SrC2N2Te2 (C2/c)

This crystal was built from SrC2N2S2 (C2/c) by replacing S by Te.

The geometry is from PBEsol (VASP, 520 eV cutoff) under symmetry constraints. Single-point runs followed with the hybrid HSE06@PBE (GPAW) and GLLB-SC (GPAW).

Computing times, on virtual CPUs of a shared server
Method | k-points | One run
PBEsol (VASP) | 5×5×3 | not given
GLLB-SC (GPAW) | 5×5×3 | 21 min on 2 CPUs
HSE06@PBE (GPAW) | 3×3×2 | 2.9 min on 6 CPUs
One run is the wall time to compute the 14-atom cell from scratch, at fixed geometry with those k-points, plus any analysis of its bands, orbitals and charges, which differs between methods.

The HSE06@PBE k-mesh misses a band edge, which was reached by a step of 0.26 eV along the PBEsol bands. Spin-orbit coupling is left out of the properties listed below, though the crystal holds Te. The formation energy's elemental references include diamond-cubic C.

data_SrC2N2Te2
_symmetry_space_group_name_H-M 'C2/c'
_symmetry_Int_Tables_number 15
_cell_length_a 11.219
_cell_length_b 6.888
_cell_length_c 8.341
_cell_angle_alpha 90
_cell_angle_beta 90.65
_cell_angle_gamma 90
loop_
_atom_site_label
_atom_site_fract_x
_atom_site_fract_y
_atom_site_fract_z
C1 0.1083 0.3364 0.0974
N1 0.0502 0.2043 0.0495
Te1 0.2955 0.0649 0.3251
Sr1 0 0.0843 0.75

Sr has 4 N at 2.66 to 2.69 Å.

Property | Method and value
Band gap (eV) | PBEsol gives 2.19, HSE06@PBE gives 3.11, GLLB-SC gives 3.71
Formation energy (eV/atom) | PBEsol gives −0.113
Volume per atom (Å³) | PBEsol gives 23.02

In PBEsol the gap is nearly direct; the valence edge is mainly Te p. The machine-learned potential SevenNet-l3i5 has no result, as it relaxes the crystal to another structure.